Relaxed structures: TiSi

Films of TiSi with (001) faces were cut to different thicknesses. Each has the bulk's composition, and bare surfaces. The in-plane lattice was held at the bulk's, and all atoms relaxed.

The (001) surface of TiSi (Pnma), 5.0 Å film, relaxed in r2SCAN (VASP):
8
Lattice="6.5111 0 0 0 3.6326 0 0 0 16.9353" pbc="T T F"
Si 0.288 0.908 6.315
Ti 2.156 2.724 6.837
Si 6.197 2.724 7.708
Ti 4.381 0.908 7.996
Ti 1.125 0.908 8.939
Si 2.942 2.724 9.227
Ti 5.412 2.724 10.099
Si 3.544 0.908 10.62

The (001) surface of TiSi (Pnma), 7.4 Å film, relaxed in r2SCAN (VASP):
12
Lattice="6.5111 0 0 0 3.6326 0 0 0 19.4164" pbc="T T F"
Si 0.203 0.908 6.416
Ti 2.112 2.724 6.705
Ti 4.332 0.908 7.832
Si 6.203 2.724 7.844
Si 2.959 2.724 9.017
Ti 1.127 0.908 9.087
Ti 5.384 2.724 10.33
Si 3.552 0.908 10.4
Si 0.308 0.908 11.572
Ti 2.179 2.724 11.584
Ti 4.399 0.908 12.712
Si 6.308 2.724 13.001

The (001) surface of TiSi (Pnma), 9.9 Å film, relaxed in r2SCAN (VASP):
16
Lattice="6.5111 0 0 0 3.6326 0 0 0 21.8975" pbc="T T F"
Si 0.218 0.908 6.376
Ti 2.143 2.724 6.698
Si 6.229 2.724 7.801
Ti 4.354 0.908 7.867
Ti 1.159 0.908 9.038
Si 2.977 2.724 9.026
Ti 5.406 2.724 10.278
Si 3.558 0.908 10.441
Si 0.303 0.908 11.456
Ti 2.15 2.724 11.619
Ti 4.415 0.908 12.86
Si 6.233 2.724 12.872
Ti 1.099 0.908 14.03
Si 2.973 2.724 14.096
Ti 5.398 2.724 15.199
Si 3.474 0.908 15.522
